Relaxed structures: NaLiSeO4

In NaLiSeO4, every Se atom was replaced by S or Te. Each began in the structure of NaLiSeO4, and the atoms and the lattice relaxed within its symmetry.

NaLiSeO4 (I-4), relaxed in PBEsol+D3 (GPAW):
{"group": "I-4", "cell": {"a": 5.291, "c": 7.412}, "sites": [["Li", "2b", 0, 0, 0.5], ["Na", "2a", 0, 0, 0], ["O", "8g", 0.1569, 0.2912, 0.6254], ["Se", "2d", 0, 0.5, 0.75]]}

NaLiSeO4 (I-4), relaxed in SCAN0 (VASP):
{"group": "I-4", "cell": {"a": 5.2, "c": 7.455}, "sites": [["Li", "2b", 0, 0, 0.5], ["Na", "2a", 0, 0, 0], ["O", "8g", 0.1537, 0.2913, 0.6267], ["Se", "2d", 0, 0.5, 0.75]]}

NaLiSeO4 (I-4), relaxed in LDA (SIESTA) (doubtful: it relaxed to a cell whose proportions differ from the given one's by over 8%):
{"group": "I-4", "cell": {"a": 5.27, "c": 7.072}, "sites": [["Li", "2b", 0, 0, 0.5], ["Na", "2a", 0, 0, 0], ["O", "8g", 0.1655, 0.2849, 0.6208], ["Se", "2d", 0, 0.5, 0.75]]}

NaLiSO4 (I-4), relaxed in HSE06 (our DFT code):
{"group": "I-4", "cell": {"a": 5.078, "c": 7.415}, "sites": [["Li", "2b", 0, 0, 0.5], ["Na", "2a", 0, 0, 0], ["O", "8g", 0.1346, 0.3028, 0.6366], ["S", "2d", 0, 0.5, 0.75]]}

NaLiSO4 (I-4), relaxed in SCAN0 (VASP):
{"group": "I-4", "cell": {"a": 5.016, "c": 7.262}, "sites": [["Li", "2b", 0, 0, 0.5], ["Na", "2a", 0, 0, 0], ["O", "8g", 0.1351, 0.3029, 0.6357], ["S", "2d", 0, 0.5, 0.75]]}

NaLiSO4 (I-4), relaxed in LDA (SIESTA):
{"group": "I-4", "cell": {"a": 5.015, "c": 7.077}, "sites": [["Li", "2b", 0, 0, 0.5], ["Na", "2a", 0, 0, 0], ["O", "8g", 0.1431, 0.2994, 0.6317], ["S", "2d", 0, 0.5, 0.75]]}

NaLiTeO4 (I-4), relaxed in PBEsol (our DFT code) (doubtful: two programs disagree under PBEsol):
{"group": "I-4", "cell": {"a": 5.399, "c": 7.862}, "sites": [["Li", "2b", 0, 0, 0.5], ["Na", "2a", 0, 0, 0], ["O", "8g", 0.1705, 0.2777, 0.6188], ["Te", "2d", 0, 0.5, 0.75]]}

NaLiTeO4 (I-4), relaxed in r2SCAN (our DFT code) (doubtful: two programs disagree under PBEsol):
{"group": "I-4", "cell": {"a": 5.39, "c": 7.773}, "sites": [["Li", "2b", 0, 0, 0.5], ["Na", "2a", 0, 0, 0], ["O", "8g", 0.1705, 0.2783, 0.6184], ["Te", "2d", 0, 0.5, 0.75]]}

NaLiTeO4 (I-4), relaxed in PBEsol+D3 (GPAW) (doubtful: it relaxed to a cell whose proportions differ from the given one's by over 8%):
{"group": "I-4", "cell": {"a": 5.47, "c": 7.41}, "sites": [["Li", "2b", 0, 0, 0.5], ["Na", "2a", 0, 0, 0], ["O", "8g", 0.1724, 0.2797, 0.6161], ["Te", "2d", 0, 0.5, 0.75]]}

NaLiTeO4 (I-4), relaxed in SCAN0 (VASP):
{"group": "I-4", "cell": {"a": 5.363, "c": 7.619}, "sites": [["Li", "2b", 0, 0, 0.5], ["Na", "2a", 0, 0, 0], ["O", "8g", 0.1702, 0.2801, 0.6176], ["Te", "2d", 0, 0.5, 0.75]]}

NaLiSO4 (I-4), held on the lattice of NaLiSeO4, relaxed in HSE06 (our DFT code):
{"group": "I-4", "cell": {"a": 5.236, "c": 7.668}, "sites": [["Li", "2b", 0, 0, 0.5], ["Na", "2a", 0, 0, 0], ["O", "8g", 0.1278, 0.3071, 0.6391], ["S", "2d", 0, 0.5, 0.75]]}

NaLiSO4 (I-4), held on the lattice of NaLiSeO4, relaxed in PBEsol (our DFT code):
{"group": "I-4", "cell": {"a": 5.26, "c": 7.574}, "sites": [["Li", "2b", 0, 0, 0.5], ["Na", "2a", 0, 0, 0], ["O", "8g", 0.1295, 0.3063, 0.6371], ["S", "2d", 0, 0.5, 0.75]]}

NaLiSO4 (I-4), held on the lattice of NaLiSeO4, relaxed in r2SCAN (our DFT code):
{"group": "I-4", "cell": {"a": 5.245, "c": 7.503}, "sites": [["Li", "2b", 0, 0, 0.5], ["Na", "2a", 0, 0, 0], ["O", "8g", 0.1294, 0.3068, 0.6367], ["S", "2d", 0, 0.5, 0.75]]}

NaLiSO4 (I-4), held on the lattice of NaLiSeO4, relaxed in SCAN0 (VASP):
{"group": "I-4", "cell": {"a": 5.199, "c": 7.454}, "sites": [["Li", "2b", 0, 0, 0.5], ["Na", "2a", 0, 0, 0], ["O", "8g", 0.1275, 0.3078, 0.6375], ["S", "2d", 0, 0.5, 0.75]]}
